Crystal record: Pd3RuGe2Si2 (Pm)

This crystal was derived from Pd3NiGe2Si2 (Pm; itself made from PdGe by substitution) by replacing Ni by Ru.

We optimised the atoms and lattice with plane-wave PBE in VASP, keeping the symmetry. For comparison we relaxed it with the machine-learned potential MACE-MPA-0.

Computing times, on virtual CPUs of a shared server
Method | k-points | One run
PBE (VASP) | 7×11×7 | 2 min on 8 CPUs
MACE-MPA-0 | n/a | under 1 s on 1 CPU
One run is the wall time to compute the 8-atom cell from scratch, at fixed geometry with those k-points, plus any analysis of its bands, orbitals and charges, which differs between methods.

The density of states is a broadened average over interpolated bands, and can be 20% or more from the value at the Fermi level itself.

The crystal is monoclinic (Pm). Its primitive cell in extended XYZ format, in Å:
8
Lattice="5.7689 -0.0086 0 0 0 -3.2745 -0.0103 6.4929 0" pbc="T T T"
Si 1.024 2.79 0
Si 4.042 0.473 0
Ru 5.749 1.255 -1.637
Ge 4.738 3.609 -1.637
Ge 1.813 6.109 -1.637
Pd 5.744 5.226 0
Pd 2.844 1.984 -1.637
Pd 2.848 4.482 0

Formation energy (eV/atom): PBE gives −0.481, MACE-MPA-0 gives −0.493
Volume per atom (Å³): PBE gives 15.33, MACE-MPA-0 gives 15.25
Bulk modulus (GPa): MACE-MPA-0 gives 138
Density of states at E_F (states/eV per atom): PBE gives 0.32

It has no band gap in PBE, and the states at the Fermi level are mainly Ru d and Pd d.

At 0 K, MACE-MPA-0 finds no imaginary vibration in a supercell of 16 atoms.